Relaxed structures: MgPb5SSe5

Biaxial strain was applied to MgPb5SSe5 in the (001) plane. Positive strain is tensile. Indices refer to the conventional cell of the ordered crystal (P2/m). The atoms and the rest of the lattice relaxed, so that the only stress is the imposed one.

MgPb5SSe5 (P2/m), relaxed in HSE06 (our DFT code):
{"group": "P2/m", "cell": {"a": 7.412, "b": 4.26, "c": 10.44, "beta": 90.17}, "sites": [["Mg", "1e", 0.5, 0.5, 0], ["Pb", "1a", 0, 0, 0], ["Pb", "2m", 0.3393, 0, 0.6678], ["Pb", "2n", 0.1777, 0.5, 0.3315], ["S", "1h", 0.5, 0.5, 0.5], ["Se", "1c", 0, 0, 0.5], ["Se", "2m", 0.3503, 0, 0.1487], ["Se", "2n", 0.1885, 0.5, 0.8417]]}

MgPb5SSe5 (P2/m), relaxed in LDA (CP2K):
{"group": "P2/m", "cell": {"a": 7.234, "b": 4.162, "c": 10.197, "beta": 90.02}, "sites": [["Mg", "1e", 0.5, 0.5, 0], ["Pb", "1a", 0, 0, 0], ["Pb", "2m", 0.3398, 0, 0.3355], ["Pb", "2n", 0.1738, 0.5, 0.6695], ["S", "1h", 0.5, 0.5, 0.5], ["Se", "1c", 0, 0, 0.5], ["Se", "2m", 0.3489, 0, 0.8497], ["Se", "2n", 0.1828, 0.5, 0.1621]]}

MgPb5SSe5 (P2/m), +1.5% biaxial strain in the (001) plane, relaxed in HSE06 (our DFT code):
{"group": "P2/m", "cell": {"a": 7.523, "b": 4.324, "c": 10.29, "beta": 90.21}, "sites": [["Mg", "1e", 0.5, 0.5, 0], ["Pb", "1a", 0, 0, 0], ["Pb", "2m", 0.3386, 0, 0.6694], ["Pb", "2n", 0.1811, 0.5, 0.3336], ["S", "1h", 0.5, 0.5, 0.5], ["Se", "1c", 0, 0, 0.5], ["Se", "2m", 0.3492, 0, 0.1502], ["Se", "2n", 0.1916, 0.5, 0.8439]]}

MgPb5SSe5 (P2/m), +1.5% biaxial strain in the (001) plane, relaxed in PBEsol (our DFT code):
{"group": "P2/m", "cell": {"a": 7.448, "b": 4.28, "c": 10.171, "beta": 90.15}, "sites": [["Mg", "1e", 0.5, 0.5, 0], ["Pb", "1a", 0, 0, 0], ["Pb", "2m", 0.3398, 0, 0.6658], ["Pb", "2n", 0.1762, 0.5, 0.3307], ["S", "1h", 0.5, 0.5, 0.5], ["Se", "1c", 0, 0, 0.5], ["Se", "2m", 0.3501, 0, 0.1488], ["Se", "2n", 0.1875, 0.5, 0.841]]}

MgPb5SSe5 (P2/m), +1.5% biaxial strain in the (001) plane, relaxed in r2SCAN (our DFT code):
{"group": "P2/m", "cell": {"a": 7.534, "b": 4.325, "c": 10.301, "beta": 90.23}, "sites": [["Mg", "1e", 0.5, 0.5, 0], ["Pb", "1a", 0, 0, 0], ["Pb", "2m", 0.3387, 0, 0.6686], ["Pb", "2n", 0.1798, 0.5, 0.3329], ["S", "1h", 0.5, 0.5, 0.5], ["Se", "1c", 0, 0, 0.5], ["Se", "2m", 0.3498, 0, 0.1499], ["Se", "2n", 0.1913, 0.5, 0.8435]]}

MgPb5SSe5 (P2/m), +1.5% biaxial strain in the (001) plane, relaxed in LDA (CP2K):
{"group": "P2/m", "cell": {"a": 7.342, "b": 4.225, "c": 10.035, "beta": 90.05}, "sites": [["Mg", "1e", 0.5, 0.5, 0], ["Pb", "1a", 0, 0, 0], ["Pb", "2m", 0.3396, 0, 0.6651], ["Pb", "2n", 0.175, 0.5, 0.3317], ["S", "1h", 0.5, 0.5, 0.5], ["Se", "1c", 0, 0, 0.5], ["Se", "2m", 0.3483, 0, 0.1511], ["Se", "2n", 0.184, 0.5, 0.8389]]}

MgPb5SSe5 (P2/m), +3% biaxial strain in the (001) plane, relaxed in HSE06 (our DFT code):
{"group": "P2/m", "cell": {"a": 7.634, "b": 4.388, "c": 10.143, "beta": 90.21}, "sites": [["Mg", "1e", 0.5, 0.5, 0], ["Pb", "1a", 0, 0, 0], ["Pb", "2m", 0.3377, 0, 0.6711], ["Pb", "2n", 0.1853, 0.5, 0.336], ["S", "1h", 0.5, 0.5, 0.5], ["Se", "1c", 0, 0, 0.5], ["Se", "2m", 0.3481, 0, 0.1519], ["Se", "2n", 0.1955, 0.5, 0.8466]]}

MgPb5SSe5 (P2/m), +3% biaxial strain in the (001) plane, relaxed in PBEsol (our DFT code):
{"group": "P2/m", "cell": {"a": 7.558, "b": 4.343, "c": 10.001, "beta": 90.2}, "sites": [["Mg", "1e", 0.5, 0.5, 0], ["Pb", "1a", 0, 0, 0], ["Pb", "2m", 0.3394, 0, 0.6668], ["Pb", "2n", 0.1784, 0.5, 0.3322], ["S", "1h", 0.5, 0.5, 0.5], ["Se", "1c", 0, 0, 0.5], ["Se", "2m", 0.3494, 0, 0.1497], ["Se", "2n", 0.1894, 0.5, 0.8425]]}

MgPb5SSe5 (P2/m), +3% biaxial strain in the (001) plane, relaxed in r2SCAN (our DFT code):
{"group": "P2/m", "cell": {"a": 7.645, "b": 4.389, "c": 10.148, "beta": 90.24}, "sites": [["Mg", "1e", 0.5, 0.5, 0], ["Pb", "1a", 0, 0, 0], ["Pb", "2m", 0.3378, 0, 0.6701], ["Pb", "2n", 0.1838, 0.5, 0.3351], ["S", "1h", 0.5, 0.5, 0.5], ["Se", "1c", 0, 0, 0.5], ["Se", "2m", 0.3489, 0, 0.1515], ["Se", "2n", 0.1948, 0.5, 0.8459]]}

MgPb5SSe5 (P2/m), +3% biaxial strain in the (001) plane, relaxed in LDA (CP2K):
{"group": "P2/m", "cell": {"a": 7.451, "b": 4.287, "c": 9.87, "beta": 90.13}, "sites": [["Mg", "1e", 0.5, 0.5, 0], ["Pb", "1a", 0, 0, 0], ["Pb", "2m", 0.3394, 0, 0.6657], ["Pb", "2n", 0.1764, 0.5, 0.3329], ["S", "1h", 0.5, 0.5, 0.5], ["Se", "1c", 0, 0, 0.5], ["Se", "2m", 0.3477, 0, 0.152], ["Se", "2n", 0.1855, 0.5, 0.84]]}

MgPb5SSe5 (P2/m), +4.5% biaxial strain in the (001) plane, relaxed in HSE06 (our DFT code):
{"group": "P2/m", "cell": {"a": 7.745, "b": 4.452, "c": 10.001, "beta": 90.15}, "sites": [["Mg", "1e", 0.5, 0.5, 0], ["Pb", "1a", 0, 0, 0], ["Pb", "2m", 0.3371, 0, 0.6729], ["Pb", "2n", 0.1898, 0.5, 0.3384], ["S", "1h", 0.5, 0.5, 0.5], ["Se", "1c", 0, 0, 0.5], ["Se", "2m", 0.3472, 0, 0.1538], ["Se", "2n", 0.1997, 0.5, 0.8496]]}

MgPb5SSe5 (P2/m), +4.5% biaxial strain in the (001) plane, relaxed in PBEsol (our DFT code):
{"group": "P2/m", "cell": {"a": 7.668, "b": 4.406, "c": 9.828, "beta": 90.23}, "sites": [["Mg", "1e", 0.5, 0.5, 0], ["Pb", "1a", 0, 0, 0], ["Pb", "2m", 0.3389, 0, 0.6679], ["Pb", "2n", 0.1812, 0.5, 0.3339], ["S", "1h", 0.5, 0.5, 0.5], ["Se", "1c", 0, 0, 0.5], ["Se", "2m", 0.3486, 0, 0.1508], ["Se", "2n", 0.1917, 0.5, 0.8445]]}

MgPb5SSe5 (P2/m), +4.5% biaxial strain in the (001) plane, relaxed in r2SCAN (our DFT code):
{"group": "P2/m", "cell": {"a": 7.757, "b": 4.453, "c": 9.997, "beta": 90.2}, "sites": [["Mg", "1e", 0.5, 0.5, 0], ["Pb", "1a", 0, 0, 0], ["Pb", "2m", 0.337, 0, 0.6716], ["Pb", "2n", 0.1881, 0.5, 0.3374], ["S", "1h", 0.5, 0.5, 0.5], ["Se", "1c", 0, 0, 0.5], ["Se", "2m", 0.3481, 0, 0.1533], ["Se", "2n", 0.1985, 0.5, 0.8485]]}

MgPb5SSe5 (P2/m), +4.5% biaxial strain in the (001) plane, relaxed in LDA (CP2K):
{"group": "P2/m", "cell": {"a": 7.559, "b": 4.35, "c": 9.703, "beta": 90.2}, "sites": [["Mg", "1e", 0.5, 0.5, 0], ["Pb", "1a", 0, 0, 0], ["Pb", "2m", 0.339, 0, 0.6664], ["Pb", "2n", 0.1785, 0.5, 0.3343], ["S", "1h", 0.5, 0.5, 0.5], ["Se", "1c", 0, 0, 0.5], ["Se", "2m", 0.347, 0, 0.1529], ["Se", "2n", 0.1875, 0.5, 0.8415]]}

MgPb5SSe5 (P2/m), +4.5% biaxial strain in the (001) plane, other dimensions held, relaxed in HSE06 (our DFT code):
{"group": "P2/m", "cell": {"a": 7.745, "b": 4.452, "c": 10.44, "beta": 90.17}, "sites": [["Mg", "1e", 0.5, 0.5, 0], ["Pb", "1a", 0, 0, 0], ["Pb", "2m", 0.3361, 0, 0.6773], ["Pb", "2n", 0.1953, 0.5, 0.3431], ["S", "1h", 0.5, 0.5, 0.5], ["Se", "1c", 0, 0, 0.5], ["Se", "2m", 0.3448, 0, 0.1568], ["Se", "2n", 0.2051, 0.5, 0.8527]]}

MgPb5SSe5 (P2/m), +4.5% biaxial strain in the (001) plane, other dimensions held, relaxed in PBEsol (our DFT code):
{"group": "P2/m", "cell": {"a": 7.668, "b": 4.406, "c": 10.34, "beta": 90.08}, "sites": [["Mg", "1e", 0.5, 0.5, 0], ["Pb", "1a", 0, 0, 0], ["Pb", "2m", 0.3373, 0, 0.6714], ["Pb", "2n", 0.1869, 0.5, 0.3378], ["S", "1h", 0.5, 0.5, 0.5], ["Se", "1c", 0, 0, 0.5], ["Se", "2m", 0.3468, 0, 0.1535], ["Se", "2n", 0.1958, 0.5, 0.8468]]}

MgPb5SSe5 (P2/m), +4.5% biaxial strain in the (001) plane, other dimensions held, relaxed in r2SCAN (our DFT code):
{"group": "P2/m", "cell": {"a": 7.757, "b": 4.453, "c": 10.456, "beta": 90.18}, "sites": [["Mg", "1e", 0.5, 0.5, 0], ["Pb", "1a", 0, 0, 0], ["Pb", "2m", 0.3358, 0, 0.6761], ["Pb", "2n", 0.1938, 0.5, 0.342], ["S", "1h", 0.5, 0.5, 0.5], ["Se", "1c", 0, 0, 0.5], ["Se", "2m", 0.3459, 0, 0.1559], ["Se", "2n", 0.2034, 0.5, 0.8514]]}

MgPb5SSe5 (P2/m), +4.5% biaxial strain in the (001) plane, other dimensions held, relaxed in LDA (CP2K):
{"group": "P2/m", "cell": {"a": 7.559, "b": 4.35, "c": 10.196, "beta": 90.02}, "sites": [["Mg", "1e", 0.5, 0.5, 0], ["Pb", "1a", 0, 0, 0], ["Pb", "2m", 0.3383, 0, 0.3314], ["Pb", "2n", 0.1814, 0.5, 0.6636], ["S", "1h", 0.5, 0.5, 0.5], ["Se", "1c", 0, 0, 0.5], ["Se", "2m", 0.346, 0, 0.8456], ["Se", "2n", 0.1889, 0.5, 0.1577]]}
